Relaxed structures: Ru3CuAl4

In Ru3CuAl4, every Ru atom was replaced by Mo, Ag or Ir. Each began in the structure of Ru3CuAl4, and the atoms and the lattice relaxed within its symmetry.

Ru3CuAl4 (P4/mmm), relaxed in r2SCAN+SOC:
{"group": "P4/mmm", "cell": {"a": 4.194, "c": 5.996}, "sites": [["Al", "4i", 0, 0.5, 0.2584], ["Cu", "1a", 0, 0, 0], ["Ru", "1b", 0, 0, 0.5], ["Ru", "1c", 0.5, 0.5, 0], ["Ru", "1d", 0.5, 0.5, 0.5]]}

Mo3CuAl4 (P4/mmm), unstable to distortion according to a learned potential, relaxed in PBEsol:
{"group": "P4/mmm", "cell": {"a": 3.822, "c": 7.898}, "sites": [["Al", "4i", 0, 0.5, 0.2405], ["Cu", "1a", 0, 0, 0], ["Mo", "1b", 0, 0, 0.5], ["Mo", "1c", 0.5, 0.5, 0], ["Mo", "1d", 0.5, 0.5, 0.5]]}

Mo3CuAl4 (P4/mmm), unstable to distortion according to a learned potential, relaxed in r2SCAN+SOC:
{"group": "P4/mmm", "cell": {"a": 3.84, "c": 7.913}, "sites": [["Al", "4i", 0, 0.5, 0.2403], ["Cu", "1a", 0, 0, 0], ["Mo", "1b", 0, 0, 0.5], ["Mo", "1c", 0.5, 0.5, 0], ["Mo", "1d", 0.5, 0.5, 0.5]]}

Ag3CuAl4 (P4/mmm), relaxed in PBEsol:
{"group": "P4/mmm", "cell": {"a": 4.013, "c": 7.676}, "sites": [["Ag", "1b", 0, 0, 0.5], ["Ag", "1c", 0.5, 0.5, 0], ["Ag", "1d", 0.5, 0.5, 0.5], ["Al", "4i", 0, 0.5, 0.2374], ["Cu", "1a", 0, 0, 0]]}

Ag3CuAl4 (P4/mmm), relaxed in r2SCAN+SOC:
{"group": "P4/mmm", "cell": {"a": 4.015, "c": 7.769}, "sites": [["Ag", "1b", 0, 0, 0.5], ["Ag", "1c", 0.5, 0.5, 0], ["Ag", "1d", 0.5, 0.5, 0.5], ["Al", "4i", 0, 0.5, 0.2363], ["Cu", "1a", 0, 0, 0]]}

Ir3CuAl4 (P4/mmm), relaxed in r2SCAN:
{"group": "P4/mmm", "cell": {"a": 4.251, "c": 5.902}, "sites": [["Al", "4i", 0, 0.5, 0.2464], ["Cu", "1a", 0, 0, 0], ["Ir", "1b", 0, 0, 0.5], ["Ir", "1c", 0.5, 0.5, 0], ["Ir", "1d", 0.5, 0.5, 0.5]]}

Ir3CuAl4 (P4/mmm), relaxed in PBEsol:
{"group": "P4/mmm", "cell": {"a": 4.248, "c": 5.889}, "sites": [["Al", "4i", 0, 0.5, 0.2463], ["Cu", "1a", 0, 0, 0], ["Ir", "1b", 0, 0, 0.5], ["Ir", "1c", 0.5, 0.5, 0], ["Ir", "1d", 0.5, 0.5, 0.5]]}

Ir3CuAl4 (P4/mmm), relaxed in r2SCAN+SOC:
{"group": "P4/mmm", "cell": {"a": 4.249, "c": 5.908}, "sites": [["Al", "4i", 0, 0.5, 0.2462], ["Cu", "1a", 0, 0, 0], ["Ir", "1b", 0, 0, 0.5], ["Ir", "1c", 0.5, 0.5, 0], ["Ir", "1d", 0.5, 0.5, 0.5]]}

Ag3CuAl4 (P4/mmm), held on the lattice of Ru3CuAl4, relaxed in r2SCAN:
{"group": "P4/mmm", "cell": {"a": 4.193, "c": 5.994}, "sites": [["Ag", "1b", 0, 0, 0.5], ["Ag", "1c", 0.5, 0.5, 0], ["Ag", "1d", 0.5, 0.5, 0.5], ["Al", "4i", 0, 0.5, 0.2388], ["Cu", "1a", 0, 0, 0]]}

Ag3CuAl4 (P4/mmm), held on the lattice of Ru3CuAl4, relaxed in PBEsol:
{"group": "P4/mmm", "cell": {"a": 4.183, "c": 5.986}, "sites": [["Ag", "1b", 0, 0, 0.5], ["Ag", "1c", 0.5, 0.5, 0], ["Ag", "1d", 0.5, 0.5, 0.5], ["Al", "4i", 0, 0.5, 0.2391], ["Cu", "1a", 0, 0, 0]]}

Ag3CuAl4 (P4/mmm), held on the lattice of Ru3CuAl4, relaxed in r2SCAN+SOC:
{"group": "P4/mmm", "cell": {"a": 4.194, "c": 5.996}, "sites": [["Ag", "1b", 0, 0, 0.5], ["Ag", "1c", 0.5, 0.5, 0], ["Ag", "1d", 0.5, 0.5, 0.5], ["Al", "4i", 0, 0.5, 0.2388], ["Cu", "1a", 0, 0, 0]]}
